Relaxed structures: Co2HfSi2

In Co2HfSi2, one Hf atom in 5 was replaced by Ca or La. All runs used one cell of 25 atoms, in which the atoms and the lattice relaxed.

Co2HfSi2 (I4/mmm), relaxed in r2SCAN+rVV10+SOC:
{"group": "I4/mmm", "cell": {"a": 3.689, "c": 9.532}, "sites": [["Co", "4d", 0, 0.5, 0.25], ["Hf", "2a", 0, 0, 0], ["Si", "4e", 0, 0, 0.3784]]}

Ca substituting for Hf in Co2HfSi2 (I4/mmm), 1 in 5, relaxed in r2SCAN:
{"group": "I4/m", "cell": {"a": 8.351, "c": 9.552}, "sites": [["Ca", "2a", 0, 0, 0], ["Co", "4d", 0, 0.5, 0.25], ["Co", "16i", 0.1007, 0.7984, 0.2502], ["Hf", "8h", 0.1023, 0.298, 0.5], ["Si", "4e", 0, 0, 0.3765], ["Si", "16i", 0.1003, 0.3024, 0.1233]]}

Ca substituting for Hf in Co2HfSi2 (I4/mmm), 1 in 5, relaxed in PBEsol:
{"group": "I4/m", "cell": {"a": 8.321, "c": 9.537}, "sites": [["Ca", "2a", 0, 0, 0], ["Co", "4d", 0, 0.5, 0.25], ["Co", "16i", 0.1006, 0.7984, 0.2504], ["Hf", "8h", 0.1022, 0.2985, 0.5], ["Si", "4e", 0, 0, 0.3771], ["Si", "16i", 0.1002, 0.3022, 0.1229]]}

Ca substituting for Hf in Co2HfSi2 (I4/mmm), 1 in 5, relaxed in r2SCAN+rVV10+SOC:
{"group": "I4/m", "cell": {"a": 8.33, "c": 9.531}, "sites": [["Ca", "2a", 0, 0, 0], ["Co", "4d", 0, 0.5, 0.25], ["Co", "16i", 0.1007, 0.7984, 0.2502], ["Hf", "8h", 0.1023, 0.2981, 0.5], ["Si", "4e", 0, 0, 0.3767], ["Si", "16i", 0.1002, 0.3023, 0.1231]]}

Ca substituting for Hf in Co2HfSi2 (I4/mmm), 1 in 5, relaxed in HSE06:
{"group": "I4/m", "cell": {"a": 8.348, "c": 9.484}, "sites": [["Ca", "2a", 0, 0, 0], ["Co", "4d", 0, 0.5, 0.25], ["Co", "16i", 0.1008, 0.7984, 0.25], ["Hf", "8h", 0.1022, 0.2975, 0.5], ["Si", "4e", 0, 0, 0.3748], ["Si", "16i", 0.1, 0.3021, 0.1251]]}

Ca substituting for Hf in Co2HfSi2 (I4/mmm), 1 in 5, relaxed in HISS:
{"group": "I4/m", "cell": {"a": 8.33, "c": 9.389}, "sites": [["Ca", "2a", 0, 0, 0], ["Co", "4d", 0, 0.5, 0.25], ["Co", "16i", 0.1008, 0.7984, 0.2501], ["Hf", "8h", 0.1018, 0.2972, 0.5], ["Si", "4e", 0, 0, 0.3737], ["Si", "16i", 0.0999, 0.3019, 0.1262]]}

La substituting for Hf in Co2HfSi2 (I4/mmm), 1 in 5, relaxed in r2SCAN:
{"group": "I4/m", "cell": {"a": 8.407, "c": 9.596}, "sites": [["Co", "4d", 0, 0.5, 0.25], ["Co", "16i", 0.1009, 0.7982, 0.2507], ["Hf", "8h", 0.1029, 0.2963, 0.5], ["La", "2a", 0, 0, 0], ["Si", "4e", 0, 0, 0.376], ["Si", "16i", 0.1007, 0.3054, 0.1236]]}

La substituting for Hf in Co2HfSi2 (I4/mmm), 1 in 5, relaxed in PBEsol:
{"group": "I4/m", "cell": {"a": 8.379, "c": 9.566}, "sites": [["Co", "4d", 0, 0.5, 0.25], ["Co", "16i", 0.1009, 0.7982, 0.2509], ["Hf", "8h", 0.1027, 0.2969, 0.5], ["La", "2a", 0, 0, 0], ["Si", "4e", 0, 0, 0.3764], ["Si", "16i", 0.1005, 0.3048, 0.1233]]}

La substituting for Hf in Co2HfSi2 (I4/mmm), 1 in 5, relaxed in r2SCAN+rVV10+SOC:
{"group": "I4/m", "cell": {"a": 8.385, "c": 9.574}, "sites": [["Co", "4d", 0, 0.5, 0.25], ["Co", "16i", 0.1009, 0.7982, 0.2506], ["Hf", "8h", 0.1028, 0.2963, 0.5], ["La", "2a", 0, 0, 0], ["Si", "4e", 0, 0, 0.3762], ["Si", "16i", 0.1006, 0.3054, 0.1234]]}

La substituting for Hf in Co2HfSi2 (I4/mmm), 1 in 5, relaxed in HSE06:
{"group": "I4/m", "cell": {"a": 8.394, "c": 9.541}, "sites": [["Co", "4d", 0, 0.5, 0.25], ["Co", "16i", 0.101, 0.7982, 0.2508], ["Hf", "8h", 0.1031, 0.2962, 0.5], ["La", "2a", 0, 0, 0], ["Si", "4e", 0, 0, 0.3747], ["Si", "16i", 0.1003, 0.3048, 0.1253]]}

La substituting for Hf in Co2HfSi2 (I4/mmm), 1 in 5, relaxed in HISS:
{"group": "I4/m", "cell": {"a": 8.379, "c": 9.448}, "sites": [["Co", "4d", 0, 0.5, 0.25], ["Co", "16i", 0.1011, 0.7982, 0.2511], ["Hf", "8h", 0.103, 0.296, 0.5], ["La", "2a", 0, 0, 0], ["Si", "4e", 0, 0, 0.3738], ["Si", "16i", 0.1, 0.3045, 0.1263]]}
